Relaxed structures: TaSi2

In TaSi2, one Si atom in 18 was replaced by As or Sn. All runs used one cell of 27 atoms, in which the atoms and the lattice relaxed.

As substituting for Si in TaSi2 (P3112), 1 in 18, relaxed in r2SCAN (VASP):
27
Lattice="4.7932 0 6.5708 -2.3935 4.1522 6.5685 -2.3935 -4.1522 6.5685" pbc="T T T"
Ta -1.194 -2.071 4.381
Si 1.142 -0.67 4.392
Si -1.138 0.664 4.38
As -2.393 -2.835 6.568
Si 0.037 -1.282 6.568
Ta -2.393 -0.005 6.568
Ta 2.401 0.009 6.573
Si 0.006 1.318 6.569
Si -2.393 2.773 6.568
Si -1.212 -3.523 8.818
Ta 1.198 -2.074 8.757
Si 3.648 -0.663 8.767
Si -1.128 -0.642 8.766
Si 1.141 0.661 8.757
Ta -1.195 2.078 8.758
Si 1.219 -3.523 10.89
Si -3.642 -0.663 10.941
Si 1.135 -0.642 10.942
Ta -1.191 -2.074 10.951
Si -1.134 0.661 10.951
Ta 1.202 2.078 10.95
Si -0.031 -1.282 13.139
Ta -2.395 0.009 13.134
Si 0 1.318 13.139
Ta 1.2 -2.071 15.326
Si -1.135 -0.67 15.316
Si 1.145 0.664 15.328

As substituting for Si in TaSi2 (P3112), 1 in 18, relaxed in PBEsol (VASP):
27
Lattice="4.7754 0 6.5689 -2.3841 4.1356 6.5662 -2.3841 -4.1356 6.5662" pbc="T T T"
Ta -1.19 -2.063 4.38
Si 1.142 -0.671 4.39
Si -1.14 0.665 4.378
As -2.384 -2.818 6.566
Si 0.035 -1.287 6.567
Ta -2.384 -0.006 6.566
Ta 2.393 0.009 6.57
Si 0.006 1.321 6.567
Si -2.384 2.758 6.566
Si -1.204 -3.503 8.811
Ta 1.194 -2.066 8.754
Si 3.629 -0.663 8.763
Si -1.131 -0.646 8.762
Si 1.143 0.662 8.754
Ta -1.191 2.07 8.755
Si 1.211 -3.503 10.89
Ta -1.187 -2.066 10.947
Si -3.622 -0.663 10.938
Si 1.138 -0.646 10.939
Si -1.136 0.662 10.947
Ta 1.198 2.07 10.946
Si -0.027 -1.287 13.135
Ta -2.386 0.009 13.131
Si 0.001 1.321 13.135
Ta 1.197 -2.063 15.321
Si -1.135 -0.671 15.311
Si 1.147 0.665 15.323

Sn substituting for Si in TaSi2 (P3112), 1 in 18, relaxed in r2SCAN (VASP):
27
Lattice="4.8051 0 6.6043 -2.417 4.1793 6.6147 -2.417 -4.1793 6.6147" pbc="T T T"
Ta -1.169 -2.07 4.317
Si 1.131 -0.67 4.407
Si -1.141 0.651 4.415
Sn -2.417 -2.809 6.615
Si 0.006 -1.298 6.588
Ta 2.354 -0.034 6.596
Ta -2.417 0.065 6.615
Si -0.003 1.331 6.611
Si -2.417 2.778 6.615
Ta 1.188 -2.081 8.804
Si -1.162 -0.658 8.82
Si 3.657 -0.634 8.786
Si 1.127 0.65 8.819
Ta -1.213 2.085 8.824
Si -1.219 -3.557 8.889
Si 1.19 -3.557 10.945
Ta -1.217 -2.081 11.029
Si 1.133 -0.658 11.014
Si -3.685 -0.634 11.048
Si -1.156 0.65 11.015
Ta 1.184 2.085 11.01
Si -0.035 -1.298 13.245
Ta -2.383 -0.034 13.238
Si -0.026 1.331 13.222
Si -1.16 -0.67 15.427
Si 1.113 0.651 15.419
Ta 1.14 -2.07 15.517

Sn substituting for Si in TaSi2 (P3112), 1 in 18, relaxed in PBEsol (VASP):
27
Lattice="4.7852 0 6.6021 -2.4069 4.1618 6.6125 -2.4069 -4.1618 6.6125" pbc="T T T"
Ta -1.165 -2.062 4.319
Si 1.133 -0.673 4.405
Si -1.144 0.653 4.414
Sn -2.407 -2.794 6.613
Si 0.007 -1.301 6.587
Ta 2.345 -0.032 6.593
Ta -2.407 0.064 6.613
Si -0.003 1.333 6.61
Si -2.407 2.764 6.613
Ta 1.183 -2.072 8.802
Si -1.165 -0.661 8.816
Si 3.634 -0.637 8.783
Si 1.13 0.652 8.816
Ta -1.209 2.076 8.82
Si -1.209 -3.536 8.884
Si 1.18 -3.536 10.943
Ta -1.212 -2.072 11.025
Si 1.136 -0.661 11.011
Si -3.662 -0.637 11.044
Si -1.158 0.652 11.011
Ta 1.18 2.076 11.007
Si -0.036 -1.301 13.24
Ta -2.374 -0.032 13.234
Si -0.026 1.333 13.217
Si -1.162 -0.673 15.422
Si 1.115 0.653 15.413
Ta 1.137 -2.062 15.508
